Relaxed structures: BaPb2S3

The amount of P in BaPb2S3 was varied, by putting it in place of one S atom (next to 3 Ba and 3 Pb) in cells of 54, 24 and 12 atoms. In each cell the atoms and the lattice relaxed.

BaPb2S3 (P-3m1), relaxed in r2SCAN (our DFT code):
{"group": "P-3m1", "cell": {"a": 4.34, "c": 10.58}, "sites": [["Ba", "1a", 0, 0, 0], ["Pb", "2d", "1/3", "2/3", 0.3409], ["S", "1b", 0, 0, 0.5], ["S", "2d", "1/3", "2/3", 0.8211]]}

BaPb2S3 (P-3m1), relaxed in LDA (Quantum ESPRESSO):
{"group": "P-3m1", "cell": {"a": 4.241, "c": 10.363}, "sites": [["Ba", "1a", 0, 0, 0], ["Pb", "2d", "1/3", "2/3", 0.3411], ["S", "1b", 0, 0, 0.5], ["S", "2d", "1/3", "2/3", 0.8207]]}

BaPb2S3 (P-3m1), relaxed in r2SCAN+rVV10 (VASP):
{"group": "P-3m1", "cell": {"a": 4.308, "c": 10.52}, "sites": [["Ba", "1a", 0, 0, 0], ["Pb", "2d", "1/3", "2/3", 0.3414], ["S", "1b", 0, 0, 0.5], ["S", "2d", "1/3", "2/3", 0.8203]]}

BaPb2S3 (P-3m1), relaxed in r2SCANh (our DFT code):
{"group": "P-3m1", "cell": {"a": 4.333, "c": 10.578}, "sites": [["Ba", "1a", 0, 0, 0], ["Pb", "2d", "1/3", "2/3", 0.3409], ["S", "1b", 0, 0, 0.5], ["S", "2d", "1/3", "2/3", 0.8209]]}

BaPb2S3 (P-3m1), relaxed in HSE06 (our DFT code):
{"group": "P-3m1", "cell": {"a": 4.33, "c": 10.579}, "sites": [["Ba", "1a", 0, 0, 0], ["Pb", "2d", "1/3", "2/3", 0.3406], ["S", "1b", 0, 0, 0.5], ["S", "2d", "1/3", "2/3", 0.8215]]}

P substituting for S (next to 3 Ba and 3 Pb) in BaPb2S3 (P-3m1), 3.7% P, relaxed in r2SCAN (our DFT code):
{"group": "R3m", "cell": {"a": 13.011, "c": 31.722}, "sites": [["Ba", "9b", 0.1106, 0.5553, 0.5553], ["Ba", "9b", 0.1107, 0.5553, 0.8895], ["Ba", "9b", 0.1111, 0.2222, 0.5556], ["P", "3a", 0, 0, 0.159], ["Pb", "3a", 0, 0, 0.0019], ["Pb", "3a", 0, 0, 0.3362], ["Pb", "3a", 0, 0, 0.6713], ["Pb", "9b", 0.2129, 0.1065, 0.1103], ["Pb", "9b", 0.2218, 0.4436, 0.1089], ["Pb", "9b", 0.2219, 0.111, 0.7752], ["Pb", "18c", 0, 0.3332, 0.3361], ["S", "3a", 0, 0, 0.496], ["S", "3a", 0, 0, 0.8294], ["S", "9b", 0.107, 0.214, 0.7206], ["S", "9b", 0.11, 0.555, 0.7218], ["S", "9b", 0.1105, 0.5552, 0.0554], ["S", "9b", 0.2216, 0.4432, 0.2816], ["S", "9b", 0.2217, 0.1109, 0.9484], ["S", "9b", 0.222, 0.444, 0.9489], ["S", "18c", 0.0006, 0.3346, 0.8292]]}

P substituting for S (next to 3 Ba and 3 Pb) in BaPb2S3 (P-3m1), 3.7% P, relaxed in PBEsol (our DFT code):
{"group": "R3m", "cell": {"a": 12.836, "c": 31.339}, "sites": [["Ba", "9b", 0.1106, 0.5553, 0.5554], ["Ba", "9b", 0.1106, 0.5553, 0.8893], ["Ba", "9b", 0.1111, 0.5555, 0.2221], ["P", "3a", 0, 0, 0.1601], ["Pb", "3a", 0, 0, 0.0022], ["Pb", "3a", 0, 0, 0.3357], ["Pb", "3a", 0, 0, 0.6706], ["Pb", "9b", 0.2142, 0.1071, 0.1105], ["Pb", "9b", 0.2219, 0.111, 0.7753], ["Pb", "9b", 0.222, 0.444, 0.1087], ["Pb", "18c", 0.0003, 0.3334, 0.6694], ["S", "3a", 0, 0, 0.4961], ["S", "3a", 0, 0, 0.8297], ["S", "9b", 0.1082, 0.2164, 0.7209], ["S", "9b", 0.1101, 0.5551, 0.7217], ["S", "9b", 0.1107, 0.5553, 0.0555], ["S", "9b", 0.222, 0.111, 0.9482], ["S", "9b", 0.222, 0.4441, 0.9486], ["S", "9b", 0.2221, 0.4442, 0.2814], ["S", "18c", 0.0003, 0.3328, 0.1627]]}

P substituting for S (next to 3 Ba and 3 Pb) in BaPb2S3 (P-3m1), 3.7% P, relaxed in HSE06 (our DFT code):
{"group": "R3m", "cell": {"a": 12.981, "c": 31.711}, "sites": [["Ba", "9b", 0.1105, 0.5552, 0.5553], ["Ba", "9b", 0.1105, 0.5553, 0.8895], ["Ba", "9b", 0.1111, 0.2222, 0.5556], ["P", "3a", 0, 0, 0.1592], ["Pb", "3a", 0, 0, 0.0015], ["Pb", "3a", 0, 0, 0.3363], ["Pb", "3a", 0, 0, 0.6715], ["Pb", "9b", 0.2125, 0.1063, 0.1104], ["Pb", "9b", 0.2216, 0.4432, 0.1092], ["Pb", "9b", 0.2219, 0.1109, 0.7752], ["Pb", "18c", 0, 0.3328, 0.3359], ["S", "3a", 0, 0, 0.4963], ["S", "3a", 0, 0, 0.8294], ["S", "9b", 0.1067, 0.2134, 0.7206], ["S", "9b", 0.1097, 0.5549, 0.7218], ["S", "9b", 0.1102, 0.5551, 0.0553], ["S", "9b", 0.2214, 0.1107, 0.9482], ["S", "9b", 0.2216, 0.4432, 0.2815], ["S", "9b", 0.222, 0.444, 0.9488], ["S", "18c", 0.0009, 0.335, 0.8293]]}

P substituting for S (next to 3 Ba and 3 Pb) in BaPb2S3 (P-3m1), 8.33% P, spin-polarized, relaxed in r2SCAN (our DFT code):
{"group": "P3m1", "cell": {"a": 8.667, "c": 10.579}, "sites": [["Ba", "1b", "1/3", "2/3", 0.9956], ["Ba", "3d", 0.3353, 0.1677, 0.0026], ["P", "1a", 0, 0, 0.8113], ["Pb", "1a", 0, 0, 0.3416], ["Pb", "1c", "2/3", "1/3", 0.6622], ["Pb", "3d", 0.0055, 0.5028, 0.3435], ["Pb", "3d", 0.1595, 0.319, 0.6633], ["S", "1b", "1/3", "2/3", 0.4892], ["S", "1c", "2/3", "1/3", 0.1785], ["S", "3d", 0.1689, 0.3377, 0.179], ["S", "3d", 0.3304, 0.1652, 0.4985], ["S", "3d", 0.5019, 0.0037, 0.8203]]}

P substituting for S (next to 3 Ba and 3 Pb) in BaPb2S3 (P-3m1), 8.33% P, spin-polarized, relaxed in PBEsol (our DFT code):
{"group": "P3m1", "cell": {"a": 8.548, "c": 10.443}, "sites": [["Ba", "1b", "1/3", "2/3", 0.9976], ["Ba", "3d", 0.3352, 0.1676, 0.0014], ["P", "1a", 0, 0, 0.8137], ["Pb", "1a", 0, 0, 0.34], ["Pb", "1c", "2/3", "1/3", 0.66], ["Pb", "3d", 0.0038, 0.5019, 0.3436], ["Pb", "3d", 0.161, 0.322, 0.664], ["S", "1b", "1/3", "2/3", 0.4924], ["S", "1c", "2/3", "1/3", 0.1786], ["S", "3d", 0.1678, 0.3356, 0.1782], ["S", "3d", 0.3332, 0.1666, 0.4981], ["S", "3d", 0.5007, 0.0013, 0.8206]]}

P substituting for S (next to 3 Ba and 3 Pb) in BaPb2S3 (P-3m1), 16.7% P, spin-polarized, relaxed in r2SCAN (our DFT code):
12
Lattice="4.3133 0 0 -2.1566 3.7354 0 0 0 21.2687" pbc="T T T"
Ba 0 0 0.046
S 2.157 1.245 1.888
Pb 0 2.49 3.692
S 0 0 5.212
Pb 2.157 1.245 7.16
P 0 2.49 8.54
Ba 0 0 10.661
S 2.157 1.245 12.518
Pb 0 2.49 14.287
S 0 0 15.938
Pb 2.157 1.245 17.681
S 0 2.49 19.353

P substituting for S (next to 3 Ba and 3 Pb) in BaPb2S3 (P-3m1), 16.7% P, spin-polarized, relaxed in PBEsol (our DFT code):
12
Lattice="4.2503 0 0 -2.1252 3.6809 0 0 0 21.0275" pbc="T T T"
Ba 0 0 0.038
S 2.125 1.227 1.859
Pb 0 2.454 3.649
S 0 0 5.156
Pb 2.125 1.227 7.084
P 0 2.454 8.483
Ba 0 0 10.524
S 2.125 1.227 12.377
Pb 0 2.454 14.105
S 0 0 15.763
Pb 2.125 1.227 17.471
S 0 2.454 19.143

P substituting for S (next to 3 Ba and 3 Pb) in BaPb2S3 (P-3m1), 16.7% P, spin-polarized, relaxed in LDA (Quantum ESPRESSO) (doubtful):
12
Lattice="4.2095 0 0 -2.1048 3.6455 0 0 0 20.8315" pbc="T T T"
Ba 0 0 0.034
S 2.105 1.215 1.861
Pb 0 2.43 3.622
S 0 0 5.109
Pb 2.105 1.215 7.01
P 0 2.43 8.395
Ba 0 0 10.418
S 2.105 1.215 12.276
Pb 0 2.43 13.974
S 0 0 15.619
Pb 2.105 1.215 17.299
S 0 2.43 18.956

P substituting for S (next to 3 Ba and 3 Pb) in BaPb2S3 (P-3m1), 16.7% P, spin-polarized, relaxed in r2SCAN+rVV10 (VASP):
12
Lattice="4.287 0 0 -2.1435 3.7127 0 0 0 21.0929" pbc="T T T"
Ba 0 0 0.042
S 2.144 1.238 1.897
Pb 0 2.475 3.663
S 0 0 5.182
Pb 2.144 1.238 7.076
P 0 2.475 8.47
Ba 0 0 10.557
S 2.144 1.238 12.43
Pb 0 2.475 14.162
S 0 0 15.815
Pb 2.144 1.238 17.521
S 0 2.475 19.196
